Relaxed structures: RuB2

Biaxial strain was applied to RuB2 in the (010) plane. Positive strain is tensile. The atoms and the rest of the lattice relaxed, so that the only stress is the imposed one.

RuB2 (Pmmn), relaxed in optB86b-vdW (VASP):
{"group": "Pmmn", "origin": 2, "cell": {"a": 2.865, "b": 4.651, "c": 4.048}, "sites": [["B", "4e", 0.25, 0.0545, 0.6374], ["Ru", "2a", 0.25, 0.25, 0.1513]]}

RuB2 (Pmmn), -0.5% biaxial strain in the (010) plane, relaxed in r2SCAN (our DFT code):
{"group": "Pmmn", "origin": 2, "cell": {"a": 2.853, "b": 4.657, "c": 4.018}, "sites": [["B", "4e", 0.25, 0.0543, 0.6376], ["Ru", "2a", 0.25, 0.25, 0.1527]]}

RuB2 (Pmmn), -0.5% biaxial strain in the (010) plane, relaxed in PBEsol (our DFT code):
{"group": "Pmmn", "origin": 2, "cell": {"a": 2.836, "b": 4.641, "c": 4.003}, "sites": [["B", "4e", 0.25, 0.054, 0.6377], ["Ru", "2a", 0.25, 0.25, 0.1509]]}

RuB2 (Pmmn), -0.5% biaxial strain in the (010) plane, relaxed in optB86b-vdW (VASP):
{"group": "Pmmn", "origin": 2, "cell": {"a": 2.85, "b": 4.666, "c": 4.027}, "sites": [["B", "4e", 0.25, 0.0548, 0.6375], ["Ru", "2a", 0.25, 0.25, 0.1508]]}

RuB2 (Pmmn), +0.5% biaxial strain in the (010) plane, relaxed in r2SCAN (our DFT code):
{"group": "Pmmn", "origin": 2, "cell": {"a": 2.882, "b": 4.629, "c": 4.059}, "sites": [["B", "4e", 0.25, 0.0536, 0.6373], ["Ru", "2a", 0.25, 0.25, 0.1539]]}

RuB2 (Pmmn), +0.5% biaxial strain in the (010) plane, relaxed in PBEsol (our DFT code):
{"group": "Pmmn", "origin": 2, "cell": {"a": 2.864, "b": 4.61, "c": 4.044}, "sites": [["B", "4e", 0.25, 0.0533, 0.6372], ["Ru", "2a", 0.25, 0.25, 0.1517]]}

RuB2 (Pmmn), +0.5% biaxial strain in the (010) plane, relaxed in optB86b-vdW (VASP):
{"group": "Pmmn", "origin": 2, "cell": {"a": 2.879, "b": 4.637, "c": 4.068}, "sites": [["B", "4e", 0.25, 0.0541, 0.6372], ["Ru", "2a", 0.25, 0.25, 0.1518]]}

RuB2 (Pmmn), +1% biaxial strain in the (010) plane, relaxed in r2SCAN (our DFT code):
{"group": "Pmmn", "origin": 2, "cell": {"a": 2.896, "b": 4.615, "c": 4.079}, "sites": [["B", "4e", 0.25, 0.0532, 0.6371], ["Ru", "2a", 0.25, 0.25, 0.1545]]}

RuB2 (Pmmn), +1% biaxial strain in the (010) plane, relaxed in PBEsol (our DFT code):
{"group": "Pmmn", "origin": 2, "cell": {"a": 2.878, "b": 4.595, "c": 4.064}, "sites": [["B", "4e", 0.25, 0.0529, 0.637], ["Ru", "2a", 0.25, 0.25, 0.1522]]}

RuB2 (Pmmn), +1% biaxial strain in the (010) plane, relaxed in optB86b-vdW (VASP):
{"group": "Pmmn", "origin": 2, "cell": {"a": 2.893, "b": 4.622, "c": 4.088}, "sites": [["B", "4e", 0.25, 0.0537, 0.637], ["Ru", "2a", 0.25, 0.25, 0.1524]]}

RuB2 (Pmmn), +1% biaxial strain in the (010) plane, other dimensions held, relaxed in r2SCAN (our DFT code):
{"group": "Pmmn", "origin": 2, "cell": {"a": 2.896, "b": 4.643, "c": 4.079}, "sites": [["B", "4e", 0.25, 0.0535, 0.6374], ["Ru", "2a", 0.25, 0.25, 0.1549]]}

RuB2 (Pmmn), +1% biaxial strain in the (010) plane, other dimensions held, relaxed in PBEsol (our DFT code):
{"group": "Pmmn", "origin": 2, "cell": {"a": 2.878, "b": 4.625, "c": 4.064}, "sites": [["B", "4e", 0.25, 0.0532, 0.6373], ["Ru", "2a", 0.25, 0.25, 0.1527]]}

RuB2 (Pmmn), +1% biaxial strain in the (010) plane, other dimensions held, relaxed in optB86b-vdW (VASP):
{"group": "Pmmn", "origin": 2, "cell": {"a": 2.893, "b": 4.651, "c": 4.088}, "sites": [["B", "4e", 0.25, 0.0541, 0.6373], ["Ru", "2a", 0.25, 0.25, 0.1528]]}
